Relaxed structures: BaMg5Au2

In BaMg5Au2, one Mg atom in 20 (2-fold site) was replaced by Ca or In. All runs used one cell of 32 atoms, in which the atoms and the lattice relaxed.

BaMg5Au2 (Immm), relaxed in optPBE-vdW (VASP):
{"group": "Immm", "cell": {"a": 4.44, "b": 8.296, "c": 10.899}, "sites": [["Au", "4j", 0, 0.5, 0.2482], ["Ba", "2a", 0, 0, 0], ["Mg", "2d", 0, 0.5, 0], ["Mg", "8l", 0, 0.186, 0.3396]]}

Ca substituting for Mg (2-fold site) in BaMg5Au2 (Immm), 1 in 20, relaxed in r2SCAN (VASP):
{"group": "Fmmm", "cell": {"a": 8.887, "b": 16.58, "c": 21.927}, "sites": [["Au", "8i", 0, 0, 0.13], ["Au", "8i", 0, 0, 0.375], ["Au", "16j", 0.25, 0.25, 0.128], ["Ba", "8d", 0.25, 0, 0.25], ["Ba", "8h", 0, 0.2457, 0.5], ["Ca", "4a", 0, 0, 0], ["Mg", "4b", 0, 0, 0.5], ["Mg", "8f", 0.25, 0.25, 0.25], ["Mg", "16m", 0, 0.1585, 0.329], ["Mg", "16m", 0, 0.1594, 0.1672], ["Mg", "32p", 0.2433, 0.0934, 0.4132]]}

Ca substituting for Mg (2-fold site) in BaMg5Au2 (Immm), 1 in 20, relaxed in PBEsol (VASP):
{"group": "Fmmm", "cell": {"a": 8.801, "b": 16.589, "c": 21.629}, "sites": [["Au", "8i", 0, 0, 0.1263], ["Au", "8i", 0, 0, 0.3692], ["Au", "16j", 0.25, 0.25, 0.1263], ["Ba", "8d", 0.25, 0, 0.25], ["Ba", "8h", 0, 0.2464, 0], ["Ca", "4b", 0, 0, 0.5], ["Mg", "4a", 0, 0, 0], ["Mg", "8f", 0.25, 0.25, 0.25], ["Mg", "16m", 0, 0.158, 0.1716], ["Mg", "16m", 0, 0.1588, 0.3317], ["Mg", "32p", 0.2438, 0.0937, 0.0849]]}

Ca substituting for Mg (2-fold site) in BaMg5Au2 (Immm), 1 in 20, relaxed in optPBE-vdW (VASP):
{"group": "Fmmm", "cell": {"a": 8.919, "b": 16.734, "c": 21.952}, "sites": [["Au", "8i", 0, 0, 0.1257], ["Au", "8i", 0, 0, 0.3692], ["Au", "16j", 0.25, 0.25, 0.1269], ["Ba", "8d", 0.25, 0, 0.25], ["Ba", "8h", 0, 0.2469, 0], ["Ca", "4b", 0, 0, 0.5], ["Mg", "4a", 0, 0, 0], ["Mg", "8f", 0.25, 0.25, 0.25], ["Mg", "16m", 0, 0.1576, 0.1725], ["Mg", "16m", 0, 0.1586, 0.3305], ["Mg", "32p", 0.2437, 0.0941, 0.084]]}

In substituting for Mg (2-fold site) in BaMg5Au2 (Immm), 1 in 20, relaxed in r2SCAN (VASP):
{"group": "Fmmm", "cell": {"a": 8.819, "b": 16.362, "c": 21.884}, "sites": [["Au", "8i", 0, 0, 0.1283], ["Au", "8i", 0, 0, 0.3782], ["Au", "16j", 0.25, 0.25, 0.1267], ["Ba", "8d", 0.25, 0, 0.25], ["Ba", "8h", 0, 0.2481, 0], ["In", "4a", 0, 0, 0], ["Mg", "4b", 0, 0, 0.5], ["Mg", "8f", 0.25, 0.25, 0.25], ["Mg", "16m", 0, 0.1569, 0.3338], ["Mg", "16m", 0, 0.1583, 0.1692], ["Mg", "32p", 0.2476, 0.092, 0.0817]]}

In substituting for Mg (2-fold site) in BaMg5Au2 (Immm), 1 in 20, relaxed in PBEsol (VASP):
{"group": "Fmmm", "cell": {"a": 8.721, "b": 16.384, "c": 21.66}, "sites": [["Au", "8i", 0, 0, 0.1291], ["Au", "8i", 0, 0, 0.3768], ["Au", "16j", 0.25, 0.25, 0.1254], ["Ba", "8d", 0.25, 0, 0.25], ["Ba", "8h", 0, 0.2482, 0], ["In", "4a", 0, 0, 0], ["Mg", "4b", 0, 0, 0.5], ["Mg", "8f", 0.25, 0.25, 0.25], ["Mg", "16m", 0, 0.1565, 0.3325], ["Mg", "16m", 0, 0.1578, 0.1701], ["Mg", "32p", 0.2476, 0.0924, 0.0805]]}

In substituting for Mg (2-fold site) in BaMg5Au2 (Immm), 1 in 20, relaxed in optPBE-vdW (VASP):
{"group": "Fmmm", "cell": {"a": 8.837, "b": 16.515, "c": 22.022}, "sites": [["Au", "8i", 0, 0, 0.1302], ["Au", "8i", 0, 0, 0.3773], ["Au", "16j", 0.25, 0.25, 0.126], ["Ba", "8d", 0.25, 0, 0.25], ["Ba", "8h", 0, 0.2485, 0], ["In", "4a", 0, 0, 0], ["Mg", "4b", 0, 0, 0.5], ["Mg", "8f", 0.25, 0.25, 0.25], ["Mg", "16m", 0, 0.1562, 0.3314], ["Mg", "16m", 0, 0.1578, 0.1711], ["Mg", "32p", 0.2479, 0.0927, 0.0801]]}
